Crystal record: Mn2Ag (I4/mmm)

This crystal was built from Ti2Ag (I4/mmm) by replacing Ti by Mn.

VASP relaxed the cell in r2SCAN, with PBE PAW potentials (Mn_pv, Ag), a 500 eV cutoff, Gaussian smearing of 0.1 eV. A copy was also relaxed with PBEsol (VASP) and the machine-learned potential MACE-MPA-0.

Computing times, on virtual CPUs of a shared AMD EPYC server
Method | k-points | One run
r2SCAN (VASP) | 14×14×14 | not given
r2SCAN (GPAW) | 14×14×14 | 14 min on 8 CPUs
PBEsol (VASP) | 14×14×14 | not given
r2SCAN+SOC (VASP) | 14×14×14 | not given
r2SCAN+rVV10 (VASP) | 14×14×14 | not given
RPA@PBEsol (VASP) | n/a | not given
MACE-MPA-0 | n/a | under 1 s on 1 CPU
PBEsol+DMFT (w2dynamics) | 16×16×16 | not given
One run is the wall time to compute the 3-atom cell from scratch, at fixed geometry with those k-points, plus any analysis of its bands, orbitals and charges, which differs between methods. The RPA's time for a cell covers about twenty starts of its program, on the primitive cell and several k-meshes, which count as one run. DMFT's k-points and times are for primitive cells, which can have fewer atoms, and one run covers its bands and all the iterations of its loop.

r2SCAN tends to overstate a metal's moments. The formation energy's elemental references include antiferromagnetic fcc Mn. The density of states is a broadened average over interpolated bands, and can be 20% or more from the value at the Fermi level itself. Bulk Mn2Ag was computed with parallel spins. At its relaxed geometry under PBEsol, the lower of two antiparallel starts ends about 120 meV per magnetic atom lower, so the moment, gap and stability given are not the ground state's.

The crystal is tetragonal (I4/mmm). Its primitive cell in extended XYZ format, in Å:
3
Lattice="0 -2.8542 0 -2.8542 0 0 1.4271 -1.4271 -5.8379" pbc="T T T"
Mn -1.427 -1.427 -2.007
Mn 0 -2.854 -3.831
Ag 0 0 0

At 0 K, MACE-MPA-0 finds no imaginary vibration in a supercell of 12 atoms. In r2SCAN it is unstable against its elements. The RPA's numerical error is about 5 meV per atom in a crystal with a clear gap and 15 in one without (40 in a magnetic metal), or at times three times that, so it doesn't resolve smaller differences. Its formation energies count from magnetic elements whose own energies can be 0.1 to 0.2 eV per atom off. In RPA@PBEsol (VASP), at the r2SCAN geometry and so with some strain energy, this crystal's formation energy from the elements is 0.200 eV/atom.

Property | Method and value
Formation energy (eV/atom) | r2SCAN gives 0.124, PBEsol gives 0.434, MACE-MPA-0 gives 0.273
Spin moment per atom (μB) | r2SCAN gives 2.55, PBEsol gives 2.20
Volume per atom (Å³) | r2SCAN gives 15.85, PBEsol gives 14.34, MACE-MPA-0 gives 14.72
Bulk modulus (GPa) | MACE-MPA-0 gives 79
Density of states at E_F (states/eV per atom) | r2SCAN gives 0.84, PBEsol gives 0.84

It has no band gap in r2SCAN, and the states at the Fermi level are mainly Mn d. In GPAW, r2SCAN gives a density of states at E_F of 0.65 states/eV per atom. Dynamical mean-field theory (PBEsol+DMFT in w2dynamics; U = 6 eV and J = 0.76 eV on Mn d) describes the paramagnet at 600 K. Such results depend on U and J. The paramagnet is a metal whose carriers scatter strongly off the large moments of Mn, so no mass enhancement is given. It has unscreened d moments of up to 3.7 μB.